Relaxed structures: LaPtNiAl

In LaPtNiAl, one Al atom in 8 was replaced by Fe or Ga. All runs used one cell of 32 atoms, in which the atoms and the lattice relaxed.

LaPtNiAl (R3m), relaxed in PBEsol:
{"group": "R3m", "cell": {"a": 4.247, "c": 14.801}, "sites": [["Al", "3a", 0, 0, 0.4989], ["La", "3a", 0, 0, 0.0003], ["Ni", "3a", 0, 0, 0.7995], ["Pt", "3a", 0, 0, 0.205]]}

Fe substituting for Al in LaPtNiAl (R3m), 1 in 8, spin-polarized, relaxed in r2SCAN:
{"group": "R3m", "cell": {"a": 8.523, "c": 30.211}, "sites": [["Al", "3a", 0, 0, 0.7504], ["Al", "9b", 0.0004, 0.5002, 0.7506], ["Al", "9b", 0.1668, 0.3336, 0.5837], ["Fe", "3a", 0, 0, 0.2522], ["La", "3a", 0, 0, 0.0003], ["La", "3a", 0, 0, 0.4994], ["La", "9b", 0.0032, 0.5016, 0.9994], ["La", "9b", 0.1679, 0.3359, 0.8336], ["Ni", "3a", 0, 0, 0.0998], ["Ni", "3a", 0, 0, 0.5992], ["Ni", "9b", 0, 0.5, 0.0995], ["Ni", "9b", 0.1685, 0.3369, 0.9323], ["Pt", "3a", 0, 0, 0.3984], ["Pt", "3a", 0, 0, 0.8987], ["Pt", "9b", 0.0001, 0.5001, 0.3981], ["Pt", "9b", 0.1669, 0.3338, 0.2316]]}

Fe substituting for Al in LaPtNiAl (R3m), 1 in 8, spin-polarized, relaxed in PBEsol:
{"group": "R3m", "cell": {"a": 8.48, "c": 29.608}, "sites": [["Al", "3a", 0, 0, 0.7495], ["Al", "9b", 0.0001, 0.5001, 0.2498], ["Al", "9b", 0.1668, 0.3336, 0.0827], ["Fe", "3a", 0, 0, 0.2481], ["La", "3a", 0, 0, 0.0004], ["La", "3a", 0, 0, 0.4997], ["La", "9b", 0.0031, 0.5016, 0.9996], ["La", "9b", 0.1685, 0.337, 0.834], ["Ni", "3a", 0, 0, 0.3998], ["Ni", "3a", 0, 0, 0.9005], ["Ni", "9b", 0.0057, 0.5028, 0.9004], ["Ni", "9b", 0.1667, 0.3334, 0.7332], ["Pt", "3a", 0, 0, 0.1022], ["Pt", "3a", 0, 0, 0.6017], ["Pt", "9b", 0.1668, 0.3336, 0.4358], ["Pt", "9b", 0.1673, 0.3345, 0.9354]]}

Ga substituting for Al in LaPtNiAl (R3m), 1 in 8, relaxed in r2SCAN:
{"group": "R3m", "cell": {"a": 8.524, "c": 30.258}, "sites": [["Al", "3a", 0, 0, 0.7493], ["Al", "9b", 0.0002, 0.5001, 0.2497], ["Al", "9b", 0.1667, 0.3334, 0.0829], ["Ga", "3a", 0, 0, 0.2468], ["La", "3a", 0, 0, 0.0001], ["La", "3a", 0, 0, 0.5003], ["La", "9b", 0.0001, 0.5, 0.5003], ["La", "9b", 0.0011, 0.5005, 0.0001], ["Ni", "3a", 0, 0, 0.4004], ["Ni", "3a", 0, 0, 0.9007], ["Ni", "9b", 0.0002, 0.5001, 0.4004], ["Ni", "9b", 0.0008, 0.5004, 0.9005], ["Pt", "3a", 0, 0, 0.1018], ["Pt", "3a", 0, 0, 0.6016], ["Pt", "9b", 0.0019, 0.5009, 0.6021], ["Pt", "9b", 0.1667, 0.3335, 0.4352]]}

Ga substituting for Al in LaPtNiAl (R3m), 1 in 8, relaxed in PBEsol:
{"group": "R3m", "cell": {"a": 8.492, "c": 29.615}, "sites": [["Al", "3a", 0, 0, 0.7508], ["Al", "9b", 0.1667, 0.3334, 0.0836], ["Al", "9b", 0.1667, 0.3335, 0.5835], ["Ga", "3a", 0, 0, 0.2532], ["La", "3a", 0, 0, 0.4998], ["La", "3a", 0, 0, 0.9997], ["La", "9b", 0.1668, 0.3336, 0.3331], ["La", "9b", 0.1673, 0.3346, 0.8333], ["Ni", "3a", 0, 0, 0.1001], ["Ni", "3a", 0, 0, 0.5999], ["Ni", "9b", 0.1667, 0.3334, 0.4336], ["Ni", "9b", 0.167, 0.334, 0.9335], ["Pt", "3a", 0, 0, 0.3974], ["Pt", "3a", 0, 0, 0.8977], ["Pt", "9b", 0.0002, 0.5001, 0.3976], ["Pt", "9b", 0.1674, 0.3349, 0.2308]]}
